Relaxed structures: Pt2S2SeTe

In Pt2S2SeTe, one Se atom in 4 was replaced by P, Cl or Sb. All runs used one cell of 24 atoms, in which the atoms and the lattice relaxed.

P substituting for Se in Pt2S2SeTe (P3m1), 1 in 4, relaxed in rev-vdW-DF2 (VASP):
{"group": "P3m1", "cell": {"a": 7.529, "c": 9.648}, "sites": [["P", "1a", 0, 0, 0.6245], ["Pt", "1c", "2/3", "1/3", 0.5033], ["Pt", "1c", "2/3", "1/3", 0.9819], ["Pt", "3d", 0.1638, 0.3276, 0.5043], ["Pt", "3d", 0.1665, 0.3329, 0.9846], ["S", "1b", "1/3", "2/3", 0.3758], ["S", "1b", "1/3", "2/3", 0.8604], ["S", "3d", 0.3295, 0.1648, 0.8583], ["S", "3d", 0.3306, 0.1653, 0.3865], ["Se", "3d", 0.0012, 0.5006, 0.6355], ["Te", "1a", 0, 0, 0.1367], ["Te", "3d", 0.5003, 0.0007, 0.1365]]}

Cl substituting for Se in Pt2S2SeTe (P3m1), 1 in 4, relaxed in rev-vdW-DF2 (VASP):
{"group": "P3m1", "cell": {"a": 7.548, "c": 9.747}, "sites": [["Cl", "1a", 0, 0, 0.6303], ["Pt", "1c", "2/3", "1/3", 0.5001], ["Pt", "1c", "2/3", "1/3", 0.9907], ["Pt", "3d", 0.1667, 0.3334, 0.9854], ["Pt", "3d", 0.1696, 0.3391, 0.4974], ["S", "1b", "1/3", "2/3", 0.3868], ["S", "1b", "1/3", "2/3", 0.8627], ["S", "3d", 0.3341, 0.167, 0.3811], ["S", "3d", 0.3385, 0.1693, 0.8639], ["Se", "3d", 0.0002, 0.5001, 0.6325], ["Te", "1a", 0, 0, 0.1355], ["Te", "3d", 0.0033, 0.5016, 0.1377]]}

Sb substituting for Se in Pt2S2SeTe (P3m1), 1 in 4, relaxed in rev-vdW-DF2 (VASP):
{"group": "P3m1", "cell": {"a": 7.582, "c": 9.715}, "sites": [["Pt", "1c", "2/3", "1/3", 0.5004], ["Pt", "1c", "2/3", "1/3", 0.9839], ["Pt", "3d", 0.1665, 0.333, 0.988], ["Pt", "3d", 0.1685, 0.3369, 0.4979], ["S", "1b", "1/3", "2/3", 0.356], ["S", "1b", "1/3", "2/3", 0.8645], ["S", "3d", 0.3293, 0.1646, 0.8635], ["S", "3d", 0.3294, 0.1647, 0.3864], ["Sb", "1a", 0, 0, 0.6526], ["Se", "3d", 0.0045, 0.5022, 0.6284], ["Te", "1a", 0, 0, 0.1387], ["Te", "3d", 0.5001, 0.0002, 0.1371]]}
